Relaxed structures: Hf2Pb3C3Sn2

Hydrostatic pressure was applied to Hf2Pb3C3Sn2. The atoms and the lattice relaxed at each pressure.

Hf2Pb3C3Sn2 (R3m), at 2 GPa, relaxed in LDA:
{"group": "R3m", "cell": {"a": 3.427, "c": 58.775}, "sites": [["C", "3a", 0, 0, 0.0007], ["C", "3a", 0, 0, 0.3874], ["C", "3a", 0, 0, 0.6183], ["Hf", "3a", 0, 0, 0.1303], ["Hf", "3a", 0, 0, 0.8842], ["Pb", "3a", 0, 0, 0.0385], ["Pb", "3a", 0, 0, 0.4246], ["Pb", "3a", 0, 0, 0.9339], ["Sn", "3a", 0, 0, 0.1781], ["Sn", "3a", 0, 0, 0.654]]}

Hf2Pb3C3Sn2 (R3m), at 4 GPa, relaxed in LDA:
{"group": "R3m", "cell": {"a": 3.402, "c": 58.529}, "sites": [["C", "3a", 0, 0, 0.0008], ["C", "3a", 0, 0, 0.3876], ["C", "3a", 0, 0, 0.6182], ["Hf", "3a", 0, 0, 0.1304], ["Hf", "3a", 0, 0, 0.8841], ["Pb", "3a", 0, 0, 0.0385], ["Pb", "3a", 0, 0, 0.4247], ["Pb", "3a", 0, 0, 0.9337], ["Sn", "3a", 0, 0, 0.178], ["Sn", "3a", 0, 0, 0.654]]}

Hf2Pb3C3Sn2 (R3m), at 6 GPa, relaxed in LDA:
{"group": "R3m", "cell": {"a": 3.379, "c": 58.305}, "sites": [["C", "3a", 0, 0, 0.0008], ["C", "3a", 0, 0, 0.3878], ["C", "3a", 0, 0, 0.6181], ["Hf", "3a", 0, 0, 0.1305], ["Hf", "3a", 0, 0, 0.8841], ["Pb", "3a", 0, 0, 0.0385], ["Pb", "3a", 0, 0, 0.4248], ["Pb", "3a", 0, 0, 0.9334], ["Sn", "3a", 0, 0, 0.178], ["Sn", "3a", 0, 0, 0.6539]]}
